Relaxed structures: CdIn2GeO6

Hydrostatic pressure was applied to CdIn2GeO6. The atoms and the lattice relaxed at each pressure.

CdIn2GeO6 (P-6m2), at 4 GPa, relaxed in PBE (VASP):
{"group": "P-6m2", "cell": {"a": 3.509, "c": 12.395}, "sites": [["Cd", "1c", "1/3", "2/3", 0], ["Ge", "1f", "2/3", "1/3", 0.5], ["In", "2g", 0, 0, 0.2546], ["O", "1a", 0, 0, 0], ["O", "1b", 0, 0, 0.5], ["O", "2h", "1/3", "2/3", 0.198], ["O", "2i", "2/3", "1/3", 0.3554]]}

CdIn2GeO6 (P-6m2), at 8 GPa, relaxed in PBE (VASP):
{"group": "P-6m2", "cell": {"a": 3.49, "c": 12.166}, "sites": [["Cd", "1c", "1/3", "2/3", 0], ["Ge", "1f", "2/3", "1/3", 0.5], ["In", "2g", 0, 0, 0.2523], ["O", "1a", 0, 0, 0], ["O", "1b", 0, 0, 0.5], ["O", "2h", "1/3", "2/3", 0.1962], ["O", "2i", "2/3", "1/3", 0.3535]]}

CdIn2GeO6 (P-6m2), at 16 GPa, relaxed in PBE (VASP):
{"group": "P-6m2", "cell": {"a": 3.458, "c": 11.831}, "sites": [["Cd", "1c", "1/3", "2/3", 0], ["Ge", "1f", "2/3", "1/3", 0.5], ["In", "2g", 0, 0, 0.2495], ["O", "1a", 0, 0, 0], ["O", "1b", 0, 0, 0.5], ["O", "2h", "1/3", "2/3", 0.1946], ["O", "2i", "2/3", "1/3", 0.3508]]}
